Relaxed structures: HfZrNi2Sn2

One point defect at a time was put into HfZrNi2Sn2: Ni vacancy (next to 1 Hf, 4 Sn and 3 Zr); Zr-on-Ni antisite (next to 1 Hf, 4 Sn and 3 Zr); Ni-on-Sn antisite (site 1 of 2). The perfect cell has 24 atoms. Its lattice was held, and the atoms relaxed.

A neutral Ni vacancy (next to 1 Hf, 4 Sn and 3 Zr) in HfZrNi2Sn2 (R3m), 24-atom cell, relaxed in LDA (VASP):
{"group": "R3m", "cell": {"a": 8.488, "c": 20.795}, "sites": [["Hf", "3a", 0, 0, 0.9962], ["Hf", "9b", 0.0012, 0.5006, 0], ["Ni", "3a", 0, 0, 0.3745], ["Ni", "9b", 0.0013, 0.5007, 0.8752], ["Ni", "9b", 0.1675, 0.3349, 0.7081], ["Sn", "3a", 0, 0, 0.2492], ["Sn", "3a", 0, 0, 0.749], ["Sn", "9b", 0.003, 0.5015, 0.75], ["Sn", "9b", 0.167, 0.3339, 0.5838], ["Zr", "3a", 0, 0, 0.4997], ["Zr", "9b", 0.0117, 0.5058, 0.5014]]}

A neutral Zr-on-Ni antisite (next to 1 Hf, 4 Sn and 3 Zr) in HfZrNi2Sn2 (R3m), 24-atom cell, spin-polarized, relaxed in LDA (VASP):
{"group": "R3m", "cell": {"a": 8.488, "c": 20.795}, "sites": [["Hf", "3a", 0, 0, 0.0099], ["Hf", "9b", 0.0002, 0.5001, 0.9999], ["Ni", "3a", 0, 0, 0.375], ["Ni", "9b", 0.0004, 0.5002, 0.876], ["Ni", "9b", 0.1677, 0.3354, 0.7078], ["Sn", "3a", 0, 0, 0.2544], ["Sn", "3a", 0, 0, 0.7425], ["Sn", "9b", 0.0106, 0.5053, 0.2522], ["Sn", "9b", 0.1714, 0.3427, 0.082], ["Zr", "3a", 0, 0, 0.501], ["Zr", "3a", 0, 0, 0.8716], ["Zr", "9b", 0.1804, 0.3608, 0.8307]]}

A neutral Ni-on-Sn antisite (site 1 of 2) in HfZrNi2Sn2 (R3m), 24-atom cell, relaxed in LDA (VASP):
{"group": "R3m", "cell": {"a": 8.488, "c": 20.795}, "sites": [["Hf", "3a", 0, 0, 0], ["Hf", "9b", 0.0057, 0.5028, 0.9984], ["Ni", "3a", 0, 0, 0.2514], ["Ni", "3a", 0, 0, 0.3731], ["Ni", "3a", 0, 0, 0.8756], ["Ni", "9b", 0.0012, 0.5006, 0.8757], ["Ni", "9b", 0.1667, 0.3334, 0.7079], ["Sn", "3a", 0, 0, 0.7497], ["Sn", "9b", 0.0019, 0.5009, 0.749], ["Sn", "9b", 0.1677, 0.3353, 0.5843], ["Zr", "3a", 0, 0, 0.4998], ["Zr", "9b", 0.1697, 0.3394, 0.8349]]}
